Relaxed structures: MnPtCuAl

Films of MnPtCuAl with (110) faces were cut to different thicknesses. Each has the bulk's composition, and bare surfaces. The in-plane lattice was held at the bulk's, and all atoms relaxed.

MnPtCuAl (F-43m), spin-polarized, relaxed in r2SCAN:
{"group": "F-43m", "cell": {"a": 6.056}, "sites": [["Al", "4b", 0, 0, 0.5], ["Cu", "4d", 0.25, 0.25, 0.75], ["Mn", "4a", 0, 0, 0], ["Pt", "4c", 0.25, 0.25, 0.25]]}

The (110) surface of MnPtCuAl (F-43m), 4.2 Å film, spin-polarized, relaxed in PBEsol:
8
Lattice="5.9952 0 0 0 4.2392 0 0 0 15.1196" pbc="T T F"
Mn 3.039 2.12 6.296
Al 5.953 2.12 6.481
Cu 1.417 0 6.603
Pt 4.58 0 6.7
Pt 1.582 2.12 8.42
Cu 4.414 2.12 8.516
Al 2.955 0 8.639
Mn 0.041 0 8.824

The (110) surface of MnPtCuAl (F-43m), 4.2 Å film, spin-polarized, relaxed in r2SCAN:
8
Lattice="6.0562 0 0 0 4.2824 0 0 0 15.1196" pbc="T T F"
Mn 3.076 2.141 6.237
Al 6.017 2.141 6.524
Cu 1.382 0 6.597
Pt 4.665 0 6.707
Pt 1.637 2.141 8.413
Cu 4.41 2.141 8.523
Al 2.989 0 8.596
Mn 0.048 0 8.883

The (110) surface of MnPtCuAl (F-43m), 6.4 Å film, spin-polarized, relaxed in PBEsol:
12
Lattice="5.9952 0 0 0 4.2392 0 0 0 17.2392" pbc="T T F"
Mn 2.996 2.12 6.387
Al 5.957 2.12 6.525
Cu 1.483 0 6.583
Pt 4.521 0 6.609
Mn 0.027 0 8.62
Al 3.014 0 8.62
Pt 1.561 2.12 8.62
Cu 4.452 2.12 8.62
Pt 4.521 0 10.63
Cu 1.483 0 10.656
Al 5.957 2.12 10.714
Mn 2.996 2.12 10.852

The (110) surface of MnPtCuAl (F-43m), 6.4 Å film, spin-polarized, relaxed in r2SCAN:
12
Lattice="6.0562 0 0 0 4.2824 0 0 0 17.2392" pbc="T T F"
Mn 3.024 2.141 6.328
Al 6.016 2.141 6.528
Cu 1.487 0 6.574
Pt 4.578 0 6.599
Mn 0.037 0 8.62
Al 3.048 0 8.62
Pt 1.585 2.141 8.62
Cu 4.485 2.141 8.62
Pt 4.578 0 10.64
Cu 1.487 0 10.665
Al 6.016 2.141 10.711
Mn 3.024 2.141 10.911

The (110) surface of MnPtCuAl (F-43m), 8.5 Å film, spin-polarized, relaxed in PBEsol:
16
Lattice="5.9952 0 0 0 4.2392 0 0 0 19.3588" pbc="T T F"
Mn 3.002 2.12 6.384
Al 5.948 2.12 6.478
Cu 1.465 0 6.621
Pt 4.527 0 6.621
Al 3.018 0 8.64
Pt 1.523 2.12 8.58
Cu 4.491 2.12 8.6
Mn 0.006 0 8.671
Al 0.021 2.12 10.719
Mn 3.004 2.12 10.687
Cu 1.494 0 10.759
Pt 4.52 0 10.779
Pt 1.53 2.12 12.738
Cu 4.462 2.12 12.737
Al 2.951 0 12.88
Mn 0.004 0 12.975

The (110) surface of MnPtCuAl (F-43m), 8.5 Å film, spin-polarized, relaxed in r2SCAN:
16
Lattice="6.0562 0 0 0 4.2824 0 0 0 19.3588" pbc="T T F"
Mn 3.036 2.141 6.341
Al 6.005 2.141 6.45
Cu 1.424 0 6.602
Pt 4.618 0 6.602
Al 3.05 0 8.595
Pt 1.523 2.141 8.557
Cu 4.56 2.141 8.593
Mn 0.009 0 8.701
Mn 3.037 2.141 10.657
Cu 1.532 0 10.766
Pt 4.551 0 10.802
Al 0.022 2.141 10.764
Pt 1.59 2.141 12.756
Cu 4.452 2.141 12.757
Al 2.977 0 12.909
Mn 0.008 0 13.018

The (110) surface of MnPtCuAl (F-43m), 10.6 Å film, spin-polarized, relaxed in PBEsol:
20
Lattice="5.9952 0 0 0 4.2392 0 0 0 21.4784" pbc="T T F"
Mn 3.006 2.12 6.385
Al 5.937 2.12 6.491
Cu 1.463 0 6.599
Pt 4.529 0 6.617
Al 3.005 0 8.617
Pt 1.527 2.12 8.571
Cu 4.484 2.12 8.649
Mn 0.017 0 8.656
Cu 1.518 0 10.739
Pt 4.488 0 10.739
Al 0.042 2.12 10.739
Mn 2.97 2.12 10.739
Mn 0.017 0 12.823
Cu 4.484 2.12 12.829
Al 3.005 0 12.862
Pt 1.527 2.12 12.907
Cu 1.463 0 14.879
Pt 4.529 0 14.861
Al 5.937 2.12 14.987
Mn 3.006 2.12 15.093

The (110) surface of MnPtCuAl (F-43m), 10.6 Å film, spin-polarized, relaxed in r2SCAN:
20
Lattice="6.0562 0 0 0 4.2824 0 0 0 21.4784" pbc="T T F"
Mn 3.036 2.141 6.32
Al 6.003 2.141 6.476
Cu 1.431 0 6.569
Pt 4.614 0 6.579
Al 3.041 0 8.561
Pt 1.55 2.141 8.558
Cu 4.524 2.141 8.633
Mn 0.016 0 8.672
Cu 1.562 0 10.739
Pt 4.505 0 10.739
Al 0.031 2.141 10.739
Mn 3.004 2.141 10.739
Mn 0.016 0 12.807
Cu 4.524 2.141 12.845
Al 3.041 0 12.918
Pt 1.55 2.141 12.92
Cu 1.431 0 14.91
Pt 4.614 0 14.899
Al 6.003 2.141 15.002
Mn 3.036 2.141 15.158
